Relaxed structures: C

Biaxial strain was applied to a sheet of pure C in its plane. Positive strain is tensile. Only the atoms relaxed in the strained cells.

A sheet of C, relaxed in LDA (ABINIT):
2
Lattice="2.4486 -0.0007 0 -1.2237 2.1209 0 0 0 13" pbc="T T F"
C 2.143 0.176 6.5
C 0.918 0.883 6.5

A sheet of C, relaxed in revTPSS (VASP):
2
Lattice="2.4642 -0.0007 0 -1.2315 2.1344 0 0 0 13" pbc="T T F"
C 2.156 0.177 6.5
C 0.924 0.889 6.5

A sheet of C, -1% biaxial strain in its plane, relaxed in r2SCAN (VASP):
2
Lattice="2.4334 -0.0007 0 -1.2161 2.1077 0 0 0 13" pbc="T T F"
C 2.129 0.175 6.5
C 0.913 0.878 6.5

A sheet of C, -1% biaxial strain in its plane, relaxed in PBEsol (GPAW):
2
Lattice="2.4338 -0.0007 0 -1.2163 2.108 0 0 0 13" pbc="T T F"
C 2.13 0.175 6.5
C 0.913 0.878 6.5

A sheet of C, -1% biaxial strain in its plane, relaxed in LDA (ABINIT):
2
Lattice="2.4241 -0.0007 0 -1.2115 2.0997 0 0 0 13" pbc="T T F"
C 2.121 0.174 6.5
C 0.909 0.874 6.5

A sheet of C, -1% biaxial strain in its plane, relaxed in revTPSS (VASP):
2
Lattice="2.4395 -0.0007 0 -1.2192 2.113 0 0 0 13" pbc="T T F"
C 2.135 0.175 6.5
C 0.915 0.88 6.5

A sheet of C, +1% biaxial strain in its plane, relaxed in r2SCAN (VASP):
2
Lattice="2.4825 -0.0007 0 -1.2407 2.1503 0 0 0 13" pbc="T T F"
C 2.172 0.179 6.5
C 0.931 0.896 6.5

A sheet of C, +1% biaxial strain in its plane, relaxed in PBEsol (GPAW):
2
Lattice="2.4829 -0.0007 0 -1.2409 2.1506 0 0 0 13" pbc="T T F"
C 2.173 0.179 6.5
C 0.931 0.896 6.5

A sheet of C, +1% biaxial strain in its plane, relaxed in LDA (ABINIT):
2
Lattice="2.4731 -0.0007 0 -1.236 2.1421 0 0 0 13" pbc="T T F"
C 2.164 0.178 6.5
C 0.928 0.892 6.5

A sheet of C, +1% biaxial strain in its plane, relaxed in revTPSS (VASP):
2
Lattice="2.4888 -0.0007 0 -1.2438 2.1557 0 0 0 13" pbc="T T F"
C 2.178 0.179 6.5
C 0.934 0.898 6.5

A sheet of C, +2% biaxial strain in its plane, relaxed in r2SCAN (VASP):
2
Lattice="2.5071 -0.0007 0 -1.2529 2.1716 0 0 0 13" pbc="T T F"
C 2.194 0.18 6.5
C 0.94 0.904 6.5

A sheet of C, +2% biaxial strain in its plane, relaxed in PBEsol (GPAW):
2
Lattice="2.5075 -0.0007 0 -1.2531 2.1719 0 0 0 13" pbc="T T F"
C 2.194 0.18 6.5
C 0.941 0.905 6.5

A sheet of C, +2% biaxial strain in its plane, relaxed in LDA (ABINIT):
2
Lattice="2.4976 -0.0007 0 -1.2482 2.1633 0 0 0 13" pbc="T T F"
C 2.185 0.18 6.5
C 0.937 0.901 6.5

A sheet of C, +2% biaxial strain in its plane, relaxed in revTPSS (VASP):
2
Lattice="2.5135 -0.0007 0 -1.2561 2.1771 0 0 0 13" pbc="T T F"
C 2.199 0.181 6.5
C 0.943 0.907 6.5
